Al3GaSiO8 (Cm)

This crystal was modelled from Al4SiO8 (C2/m) by replacing 25% of the Al by Ga in an ordered pattern.

How was it computed?
Structure relaxed by r2SCAN in a DFT program. Also run on that structure: the hybrid HSE06. Relaxed separately: PBEsol.

Computing times, on virtual CPUs of a shared AMD EPYC server
Method | k-points | One run
r2SCAN | 8×8×8 | 2.1 min on 1 CPU
PBEsol | 8×8×8 | 96 s on 1 CPU
r2SCAN+D3(BJ)-ATM | 8×8×8 | 75 s on 1 CPU
HSE06 | 5×5×5 | 52 s on 2 CPUs
HSEsol | 5×5×5 | 54 s on 2 CPUs
One run is the wall time to compute the 13-atom cell from scratch, at fixed geometry with those k-points, plus any analysis of its bands, orbitals and charges, which differs between methods.

Where are the atoms?
The crystal is monoclinic (Cm). Its primitive cell in extended XYZ format, in Å:
13
Lattice="0 -2.88 0 -5.9739 1.44 -0.014 -0.6472 1.44 -7.4015" pbc="T T T"
O -3.099 -1.44 -2.222
O -3.577 1.44 -5.185
O -5.827 0 -5.856
O -0.758 0 -1.518
O -5.205 0 -3.461
O -1.369 0 -4.04
O -1.686 0 -6.837
O -4.924 0 -0.554
Ga -1.202 -1.44 -2.657
Al -5.428 1.44 -4.761
Al -2.61 0 -5.342
Al -4.059 0 -2.086
Si -6.604 0 -7.388

What is known of its stability?
At 0 K, r2SCAN finds no imaginary vibration at the zone centre. Its r2SCAN energy of mixing from Al4SiO8 and Ga4SiO8 in the C2/m structure is +9 meV/atom.

What does the calculation predict?
Property | Method and value
Band gap (eV) | r2SCAN gives 4.92, HSE06 gives 6.05, PBEsol gives 4.00
Formation energy (eV/atom) | r2SCAN gives −2.940, PBEsol gives −2.757
Volume per atom (Å³) | r2SCAN gives 9.79, PBEsol gives 9.87
Mean static permittivity | r2SCAN gives 9.0, PBEsol gives 9.4
Bulk modulus (GPa) | PBEsol gives 187
Harmonic-mean electron mass (m_e) | r2SCAN gives 0.388, PBEsol gives 0.373

In r2SCAN the gap is nearly direct; the valence edge is mainly O p.